Relaxed structures: NiGa2S4

One point defect at a time was put into a sheet of NiGa2S4: S vacancy (4-fold site); S vacancy (3-fold site). The perfect cell has 28 atoms. Its lattice was held, and the atoms relaxed.

A sheet of NiGa2S4, spin-polarized, relaxed in PBEsol (VASP):
28
Lattice="7.1531 0 0 -3.5766 6.1948 0 0 0 21.8871" pbc="T T F"
S 0 2.065 6.53
S 3.577 2.065 6.53
S -1.788 5.162 6.53
S 1.788 5.162 6.53
Ga 1.788 1.032 7.592
Ga 5.365 1.032 7.592
Ga 0 4.13 7.592
Ga 3.577 4.13 7.592
S 1.788 1.032 9.813
S 5.365 1.032 9.813
S 0 4.13 9.813
S 3.577 4.13 9.813
Ni 0 0 10.944
Ni 3.577 0 10.944
Ni -1.788 3.097 10.944
Ni 1.788 3.097 10.944
S 0 2.065 12.074
S 3.577 2.065 12.074
S -1.788 5.162 12.074
S 1.788 5.162 12.074
Ga 0 2.065 14.295
Ga 3.577 2.065 14.295
Ga -1.788 5.162 14.295
Ga 1.788 5.162 14.295
S 1.788 1.032 15.357
S 5.365 1.032 15.357
S 0 4.13 15.357
S 3.577 4.13 15.357

A neutral S vacancy (4-fold site) in a sheet of NiGa2S4, 28-atom cell, spin-polarized, relaxed in PBEsol (VASP):
27
Lattice="7.1531 0 0 -3.5766 6.1948 0 0 0 21.8871" pbc="T T F"
S 3.577 1.997 6.695
S 0 2.065 6.68
S -1.729 5.197 6.695
S 1.729 5.197 6.695
Ga 3.577 4.13 7.583
Ga 1.759 1.05 7.805
Ga 5.395 1.05 7.805
Ga 0 4.095 7.805
S 3.577 4.13 9.752
S 1.695 1.086 10.073
S 5.458 1.086 10.073
S 0 4.022 10.073
Ni 1.829 3.121 11.029
Ni 5.324 3.121 11.029
Ni 3.577 6.148 11.029
Ni 3.577 0 11.11
S 3.577 2.15 12.073
S -1.862 5.12 12.073
S 1.862 5.12 12.073
Ga 0 2.065 12.957
Ga 3.577 2.048 14.35
Ga -1.774 5.171 14.35
Ga 1.774 5.171 14.35
S 1.603 1.14 14.93
S 5.55 1.14 14.93
S 0 3.916 14.93
S 3.577 4.13 15.365

A neutral S vacancy (3-fold site) in a sheet of NiGa2S4, 28-atom cell, spin-polarized, relaxed in PBEsol (VASP) (doubtful):
27
Lattice="7.1531 0 0 -3.5766 6.1948 0 0 0 21.8871" pbc="T T F"
S -0.006 2.069 6.532
S 3.583 2.069 6.532
S -1.788 5.155 6.532
S 1.788 5.162 6.537
Ga 1.788 1.032 7.573
Ga 5.365 1.03 7.603
Ga 0.002 4.131 7.603
Ga 3.575 4.131 7.603
S 1.788 1.032 9.801
S 5.365 1.044 9.836
S -0.01 4.124 9.836
S 3.587 4.124 9.836
Ni 0.003 0.002 10.939
Ni 3.573 0.002 10.939
Ni 1.788 3.094 10.939
Ni -1.788 3.097 10.964
S 0.016 2.056 12.056
S 3.56 2.056 12.056
S -1.788 5.181 12.056
S 1.788 5.162 12.067
Ga 0.251 1.92 14.355
Ga 3.326 1.92 14.355
Ga 1.788 5.162 14.36
Ga -1.788 5.452 14.355
S 5.365 1.063 15.253
S -0.027 4.114 15.253
S 3.603 4.114 15.253
